Relaxed structures: AgCu7

In AgCu7, every Ag atom was replaced by Co or Rh. Each began in the structure of AgCu7, and the atoms and the lattice relaxed within its symmetry.

RhCu7 (P-6m2), unstable to distortion according to a learned potential, relaxed in PBEsol (VASP):
{"group": "P-6m2", "cell": {"a": 4.048, "c": 7.247}, "sites": [["Cu", "1d", "1/3", "2/3", 0.5], ["Cu", "1e", "2/3", "1/3", 0], ["Cu", "1f", "2/3", "1/3", 0.5], ["Cu", "2g", 0, 0, 0.3383], ["Cu", "2h", "1/3", "2/3", 0.1699], ["Rh", "1a", 0, 0, 0]]}

CoCu7 (P-6m2), held on the lattice of AgCu7, spin-polarized, relaxed in r2SCAN (VASP):
{"group": "P-6m2", "cell": {"a": 4.119, "c": 7.349}, "sites": [["Co", "1a", 0, 0, 0], ["Cu", "1d", "1/3", "2/3", 0.5], ["Cu", "1e", "2/3", "1/3", 0], ["Cu", "1f", "2/3", "1/3", 0.5], ["Cu", "2g", 0, 0, 0.3347], ["Cu", "2h", "1/3", "2/3", 0.1652]]}

CoCu7 (P-6m2), held on the lattice of AgCu7, spin-polarized, relaxed in PBEsol (VASP):
{"group": "P-6m2", "cell": {"a": 4.097, "c": 7.301}, "sites": [["Co", "1a", 0, 0, 0], ["Cu", "1d", "1/3", "2/3", 0.5], ["Cu", "1e", "2/3", "1/3", 0], ["Cu", "1f", "2/3", "1/3", 0.5], ["Cu", "2g", 0, 0, 0.3328], ["Cu", "2h", "1/3", "2/3", 0.1642]]}
